Crystal record: BaSrAu2S2F2 (P4mm)

This crystal was modelled from BaSrCu2S2F2 (P4mm) by replacing Cu by Au.

How was it computed?
The geometry is from PBEsol (Quantum ESPRESSO, 45 Ry cutoff) under symmetry constraints. Values from the hybrid HSE06 (VASP) and the machine-learned potential SevenNet-0 follow a separate relaxation.

Computing times, on virtual CPUs of a shared Intel Xeon server
Method | k-points | One run
PBEsol (Quantum ESPRESSO) | 6×6×3 | 3 min on 2 CPUs
r2SCAN (VASP) | 6×6×3 | not given
DD-r2SCANH (VASP) | 3×3×2 | not given
HSE06 (VASP) | 4×4×2 | not given
SevenNet-0 | n/a | under 1 s on 1 CPU
One run is the wall time to compute the 8-atom cell from scratch, at fixed geometry with those k-points, plus any analysis of its bands, orbitals and charges, which differs between methods. One run of DD-r2SCANH (VASP) leaves out the run for its permittivity. Semilocal runs correct the energies, forces and stresses of HSE06 (VASP) for a coarse k-mesh, and a single run's time leaves them out.

A machine-learned potential finds that this structure, once disturbed, distorts and gains at least 168 meV per atom. The formation energy's elemental references include the S8 molecule. The HSE06 k-mesh is coarse, which can put its gap about 0.05 eV off.

What does the calculation predict?
Property | Method and value
Band gap (eV) | PBEsol gives 0.40, HSE06 gives 1.40
Formation energy (eV/atom) | PBEsol gives −1.918, HSE06 gives −1.997, SevenNet-0 gives −1.832
Volume per atom (Å³) | PBEsol gives 19.08, HSE06 gives 19.86, SevenNet-0 gives 20.61
Highest TO phonon at Γ (cm⁻¹) | PBEsol gives 289, SevenNet-0 gives 288

In PBEsol the gap is direct; the valence edge is mainly S p and Au d.

What is known of its stability?
At 0 K, PBEsol finds it unstable, with imaginary vibration at the zone centre (down to 117i cm⁻¹).

Where are the atoms?
The crystal is tetragonal (P4mm). Its primitive cell in extended XYZ format, in Å:
8
Lattice="4.1345 0 0 0 4.1345 0 0 0 8.9305" pbc="T T T"
F 2.067 0 1.718
F 0 2.067 1.718
S 0 0 4.338
S 2.067 2.067 7.698
Au 2.067 0 5.945
Au 0 2.067 5.945
Sr 2.067 2.067 3.041
Ba 0 0 0.079

Ba has 4 F at 2.64 Å; Sr has 4 F at 2.45 and 4 S at 3.20 Å.